Relaxed structures: NaLiTaNbO6

Biaxial strain was applied to NaLiTaNbO6 in the (10-10) plane. Positive strain is tensile. Indices refer to the conventional cell of the ordered crystal (R3). The atoms and the rest of the lattice relaxed, so that the only stress is the imposed one.

NaLiTaNbO6 (R3), -1% biaxial strain in the (10-10) plane, relaxed in PBE (VASP):
10
Lattice="2.6687 -4.6 1.5709 -2.6677 -4.6 1.5691 -0.001 -4.5954 -3.1265" pbc="T T T"
Ta -0.009 -4.641 -3.109
O -0.581 -5.588 -1.553
O 1.163 -7.842 -1.171
O -1.585 -7.85 -0.44
Li 0.008 -10.839 0.023
Nb 0.007 -6.904 0.023
Na 0.011 -3.645 0.004
O 1.604 -5.585 0.28
O -1.032 -5.588 1.279
O 0.414 -7.866 1.599

NaLiTaNbO6 (R3), +1% biaxial strain in the (10-10) plane, relaxed in PBE (VASP):
10
Lattice="2.7218 -4.6891 1.5394 -2.7224 -4.6891 1.5404 0.0006 -4.6959 -3.1004" pbc="T T T"
O -0.536 -5.684 -1.533
O 1.196 -8.004 -1.14
O -1.587 -7.998 -0.456
Li -0.031 -11.114 -0.024
Nb -0.007 -7.047 -0.026
Na -0.01 -3.743 -0.007
Ta 0.009 -0.051 -0.018
O 1.636 -5.69 0.285
O -1.075 -5.686 1.235
O 0.403 -7.984 1.591

NaLiTaNbO6 (R3), +2% biaxial strain in the (10-10) plane, relaxed in PBE (VASP):
10
Lattice="2.7483 -4.7328 1.5224 -2.7498 -4.7328 1.525 0.0015 -4.7479 -3.0935" pbc="T T T"
O -0.496 -5.726 -1.523
O 1.211 -8.083 -1.136
O -1.586 -8.068 -0.47
Nb -0.013 -7.119 -0.054
Li -0.086 -11.259 -0.049
Na -0.017 -3.792 -0.017
O 1.661 -5.747 0.287
O -1.094 -5.733 1.211
Ta -2.728 -4.787 1.489
O 0.398 -8.045 1.582

NaLiTaNbO6 (R3), +2% biaxial strain in the (10-10) plane, other dimensions held, relaxed in PBE (VASP):
10
Lattice="2.749 -4.7378 1.556 -2.749 -4.7378 1.556 0 -4.7378 -3.1121" pbc="T T T"
O -0.474 -5.725 -1.534
O 1.217 -8.075 -1.114
O -1.588 -8.055 -0.471
Li -0.072 -11.279 0.005
Nb -0.008 -7.119 -0.015
Na -0.011 -3.785 -0.003
O 1.646 -5.747 0.331
O -1.102 -5.729 1.213
Ta -2.735 -4.793 1.535
O 0.379 -8.054 1.61
